Relaxed structures: HfWTi2O8

Films of HfWTi2O8 were cut with (010) or (100) faces. Each has the bulk's composition, and bare surfaces. Indices refer to the conventional cell of the ordered crystal (Cmmm). The in-plane lattice was held at the bulk's, and all atoms relaxed.

HfWTi2O8 (Cmmm), relaxed in r2SCAN+D3(BJ)-ATM:
{"group": "Cmmm", "cell": {"a": 6.605, "b": 6.686, "c": 6.041}, "sites": [["Hf", "2b", 0, 0.5, 0], ["O", "4g", 0.1894, 0, 0], ["O", "4h", 0.2017, 0, 0.5], ["O", "8n", 0, 0.2964, 0.2645], ["Ti", "4k", 0, 0, 0.2491], ["W", "2c", 0, 0.5, 0.5]]}

The (010) surface of HfWTi2O8 (Cmmm), 10.0 Å film, relaxed in r2SCAN:
36
Lattice="6.0528 0 0 0 6.6147 0 0 0 22.4327" pbc="T T F"
O 1.575 0 6.594
O 4.478 0 6.594
W 3.026 0 7.676
O 3.026 2.02 7.702
O 0 2.075 7.723
O 0 4.54 7.723
O 3.026 4.595 7.702
Hf 0 0 7.91
Ti 1.513 3.307 7.963
Ti 4.54 3.307 7.963
O 1.633 0 9.199
O 4.42 0 9.199
O 1.573 3.307 9.789
O 4.48 3.307 9.789
Ti 1.535 0 11.216
Ti 4.518 0 11.216
O 0 1.257 11.216
O 3.026 1.347 11.216
Hf 0 3.307 11.216
W 3.026 3.307 11.216
O 3.026 5.268 11.216
O 0 5.358 11.216
O 1.573 3.307 12.644
O 4.48 3.307 12.644
O 1.633 0 13.234
O 4.42 0 13.234
Hf 0 0 14.523
Ti 1.513 3.307 14.47
Ti 4.54 3.307 14.47
O 3.026 2.02 14.73
O 0 2.075 14.71
O 0 4.54 14.71
O 3.026 4.595 14.73
W 3.026 0 14.757
O 1.575 0 15.838
O 4.478 0 15.838

The (010) surface of HfWTi2O8 (Cmmm), 10.0 Å film, relaxed in PBEsol:
36
Lattice="6.0078 0 0 0 6.6114 0 0 0 22.4327" pbc="T T F"
O 1.557 0 6.585
O 4.451 0 6.585
W 3.004 0 7.68
O 3.004 2.015 7.7
O 0 2.072 7.719
O 0 4.54 7.719
O 3.004 4.597 7.7
Hf 0 0 7.911
Ti 1.501 3.306 7.964
Ti 4.507 3.306 7.964
O 1.631 0 9.199
O 4.377 0 9.199
O 1.578 3.306 9.786
O 4.43 3.306 9.786
Ti 1.525 0 11.216
Ti 4.483 0 11.216
O 0 1.259 11.216
O 3.004 1.344 11.216
Hf 0 3.306 11.216
W 3.004 3.306 11.216
O 3.004 5.267 11.216
O 0 5.353 11.216
O 1.578 3.306 12.646
O 4.43 3.306 12.646
O 1.631 0 13.234
O 4.377 0 13.234
Hf 0 0 14.522
Ti 1.501 3.306 14.468
Ti 4.507 3.306 14.468
O 3.004 2.015 14.733
O 0 2.072 14.714
O 0 4.54 14.714
O 3.004 4.597 14.733
W 3.004 0 14.753
O 1.557 0 15.848
O 4.451 0 15.848

The (010) surface of HfWTi2O8 (Cmmm), 10.0 Å film, relaxed in r2SCAN+D3(BJ)-ATM:
36
Lattice="6.0425 0 0 0 6.6056 0 0 0 22.4327" pbc="T T F"
O 1.571 0 6.596
O 4.472 0 6.596
W 3.021 0 7.68
O 3.021 2.017 7.705
O 0 2.071 7.725
O 0 4.534 7.725
O 3.021 4.589 7.705
Hf 0 0 7.915
Ti 1.51 3.303 7.966
Ti 4.532 3.303 7.966
O 1.631 0 9.203
O 4.411 0 9.203
O 1.568 3.303 9.79
O 4.474 3.303 9.79
Ti 1.531 0 11.216
Ti 4.511 0 11.216
O 0 1.255 11.216
O 3.021 1.347 11.216
Hf 0 3.303 11.216
W 3.021 3.303 11.216
O 3.021 5.259 11.216
O 0 5.35 11.216
O 1.568 3.303 12.643
O 4.474 3.303 12.643
O 1.631 0 13.23
O 4.411 0 13.23
Hf 0 0 14.518
Ti 1.51 3.303 14.466
Ti 4.532 3.303 14.466
O 3.021 2.017 14.727
O 0 2.071 14.708
O 0 4.534 14.708
O 3.021 4.589 14.727
W 3.021 0 14.752
O 1.571 0 15.836
O 4.472 0 15.836

The (100) surface of HfWTi2O8 (Cmmm), 9.9 Å film, relaxed in r2SCAN:
36
Lattice="6.0528 0 0 0 6.6958 0 0 0 22.2804" pbc="T T F"
O 0 3.348 6.552
O 3.026 3.348 6.624
O 1.604 1.3 7.54
O 4.449 1.3 7.54
O 1.604 5.396 7.54
O 4.449 5.396 7.54
Ti 1.497 3.348 7.618
Ti 4.556 3.348 7.618
Hf 0 0 7.777
W 3.026 0 8.039
O 0 3.348 9.05
O 3.026 3.348 9.225
O 0 0 9.68
O 3.026 0 9.79
Ti 1.317 0 11.14
Ti 4.736 0 11.14
O 1.586 1.94 11.14
O 4.466 1.94 11.14
Hf 0 3.348 11.14
W 3.026 3.348 11.14
O 1.586 4.756 11.14
O 4.466 4.756 11.14
O 3.026 0 12.491
O 0 0 12.601
O 3.026 3.348 13.055
O 0 3.348 13.23
W 3.026 0 14.241
Hf 0 0 14.504
O 1.604 1.3 14.74
O 4.449 1.3 14.74
Ti 1.497 3.348 14.662
Ti 4.556 3.348 14.662
O 1.604 5.396 14.74
O 4.449 5.396 14.74
O 0 3.348 15.728
O 3.026 3.348 15.657

The (100) surface of HfWTi2O8 (Cmmm), 9.9 Å film, relaxed in PBEsol:
36
Lattice="6.0078 0 0 0 6.698 0 0 0 22.2804" pbc="T T F"
O 0 3.349 6.564
O 3.004 3.349 6.617
O 1.587 1.3 7.545
O 4.421 1.3 7.545
O 1.587 5.398 7.545
O 4.421 5.398 7.545
Ti 1.49 3.349 7.628
Ti 4.518 3.349 7.628
Hf 0 0 7.863
W 3.004 0 7.991
O 0 3.349 9.07
O 3.004 3.349 9.209
O 0 0 9.779
O 3.004 0 9.769
Ti 1.42 0 11.14
Ti 4.587 0 11.14
O 1.605 1.929 11.14
O 4.403 1.929 11.14
Hf 0 3.349 11.14
W 3.004 3.349 11.14
O 1.605 4.769 11.14
O 4.403 4.769 11.14
O 0 0 12.501
O 3.004 0 12.511
O 3.004 3.349 13.071
O 0 3.349 13.21
W 3.004 0 14.289
Hf 0 0 14.417
O 1.587 1.3 14.735
O 4.421 1.3 14.735
Ti 1.49 3.349 14.652
Ti 4.518 3.349 14.652
O 1.587 5.398 14.735
O 4.421 5.398 14.735
O 0 3.349 15.717
O 3.004 3.349 15.663

The (100) surface of HfWTi2O8 (Cmmm), 9.9 Å film, relaxed in r2SCAN+D3(BJ)-ATM:
36
Lattice="6.0425 0 0 0 6.6864 0 0 0 22.2804" pbc="T T F"
O 0 3.343 6.557
O 3.021 3.343 6.626
O 1.599 1.299 7.544
O 4.443 1.299 7.544
O 1.599 5.387 7.544
O 4.443 5.387 7.544
Ti 1.495 3.343 7.624
Ti 4.547 3.343 7.624
Hf 0 0 7.787
W 3.021 0 8.042
O 0 3.343 9.055
O 3.021 3.343 9.226
O 0 0 9.693
O 3.021 0 9.793
Ti 1.326 0 11.14
Ti 4.717 0 11.14
O 1.585 1.934 11.14
O 4.457 1.934 11.14
Hf 0 3.343 11.14
W 3.021 3.343 11.14
O 1.585 4.753 11.14
O 4.457 4.753 11.14
O 3.021 0 12.487
O 0 0 12.588
O 3.021 3.343 13.055
O 0 3.343 13.225
W 3.021 0 14.239
Hf 0 0 14.493
O 1.599 1.299 14.736
O 4.443 1.299 14.736
Ti 1.495 3.343 14.657
Ti 4.547 3.343 14.657
O 1.599 5.387 14.736
O 4.443 5.387 14.736
O 0 3.343 15.723
O 3.021 3.343 15.655
